Relaxed structures: AuZn

Hydrostatic pressure was applied to AuZn. The atoms and the lattice relaxed at each pressure.

AuZn (Pm-3m), relaxed in rev-vdW-DF2 (VASP):
{"group": "Pm-3m", "cell": {"a": 3.164}, "sites": [["Au", "1a", 0, 0, 0], ["Zn", "1b", 0.5, 0.5, 0.5]]}

AuZn (Pm-3m), at 5 GPa, relaxed in r2SCAN (our DFT code):
{"group": "Pm-3m", "cell": {"a": 3.113}, "sites": [["Au", "1a", 0, 0, 0], ["Zn", "1b", 0.5, 0.5, 0.5]]}

AuZn (Pm-3m), at 5 GPa, relaxed in PBE (SIESTA):
{"group": "Pm-3m", "cell": {"a": 3.14}, "sites": [["Au", "1a", 0, 0, 0], ["Zn", "1b", 0.5, 0.5, 0.5]]}

AuZn (Pm-3m), at 10 GPa, relaxed in r2SCAN (our DFT code):
{"group": "Pm-3m", "cell": {"a": 3.084}, "sites": [["Au", "1a", 0, 0, 0], ["Zn", "1b", 0.5, 0.5, 0.5]]}

AuZn (Pm-3m), at 10 GPa, relaxed in PBE (SIESTA):
{"group": "Pm-3m", "cell": {"a": 3.113}, "sites": [["Au", "1a", 0, 0, 0], ["Zn", "1b", 0.5, 0.5, 0.5]]}

AuZn (Pm-3m), at 20 GPa, relaxed in PBEsol (our DFT code):
{"group": "Pm-3m", "cell": {"a": 3.02}, "sites": [["Au", "1a", 0, 0, 0], ["Zn", "1b", 0.5, 0.5, 0.5]]}

AuZn (Pm-3m), at 20 GPa, relaxed in rev-vdW-DF2 (VASP):
{"group": "Pm-3m", "cell": {"a": 3.044}, "sites": [["Au", "1a", 0, 0, 0], ["Zn", "1b", 0.5, 0.5, 0.5]]}

AuZn (Pm-3m), at 20 GPa, relaxed in r2SCAN (our DFT code):
{"group": "Pm-3m", "cell": {"a": 3.035}, "sites": [["Au", "1a", 0, 0, 0], ["Zn", "1b", 0.5, 0.5, 0.5]]}

AuZn (Pm-3m), at 20 GPa, relaxed in PBE (SIESTA):
{"group": "Pm-3m", "cell": {"a": 3.062}, "sites": [["Au", "1a", 0, 0, 0], ["Zn", "1b", 0.5, 0.5, 0.5]]}
